CoAgSi2 (Pmn21)

This crystal was modelled from CoAgGe2 (Pmn21; itself made from NiGe by substitution) by replacing Ge by Si.

Method
The geometry is from PBE (420 eV cutoff) under symmetry constraints. Values from the machine-learned potential MACE-MPA-0 and r2SCAN follow a separate relaxation.

Computing times, on virtual CPUs of a shared Intel Xeon (Granite Rapids) server
Method | k-points | One run
PBE | 12×5×5 | 1.7 min on 1 CPU
r2SCAN | 12×5×5 | 1.7 min on 1 CPU
MACE-MPA-0 | n/a | under 1 s on 1 CPU
One run is the wall time to compute the 8-atom cell from scratch, at fixed geometry with those k-points, plus any analysis of its bands, orbitals and charges, which differs between methods.

A machine-learned potential finds that this structure, once disturbed, distorts and gains at least 36 meV per atom. The density of states is a broadened average over interpolated bands, and can be 20% or more from the value at the Fermi level itself. The properties listed below are for a state with no moment on Co.

Structure
data_CoAgSi2
_symmetry_space_group_name_H-M 'Pmn21'
_symmetry_Int_Tables_number 31
_cell_length_a 2.859
_cell_length_b 6.497
_cell_length_c 6.538
_cell_angle_alpha 90
_cell_angle_beta 90
_cell_angle_gamma 90
loop_
_atom_site_label
_atom_site_fract_x
_atom_site_fract_y
_atom_site_fract_z
Co1 0 0.1588 0.652
Si1 0 0.9047 0.4109
Si2 0 0.571 0.1536
Ag1 0 0.7411 0.7835

Properties
Property | Method and value
Formation energy (eV/atom) | PBE gives 0.018, MACE-MPA-0 gives 0.024, r2SCAN gives 0.128
Volume per atom (Å³) | PBE gives 15.18, MACE-MPA-0 gives 14.96, r2SCAN gives 14.89
Bulk modulus (GPa) | MACE-MPA-0 gives 97
Density of states at E_F (states/eV per atom) | PBE gives 0.40, r2SCAN gives 0.37

It has no band gap in PBE, and the states at the Fermi level are mainly Co d and Si p.

Stability
At 0 K, MACE-MPA-0 finds no imaginary vibration in a supercell of 16 atoms.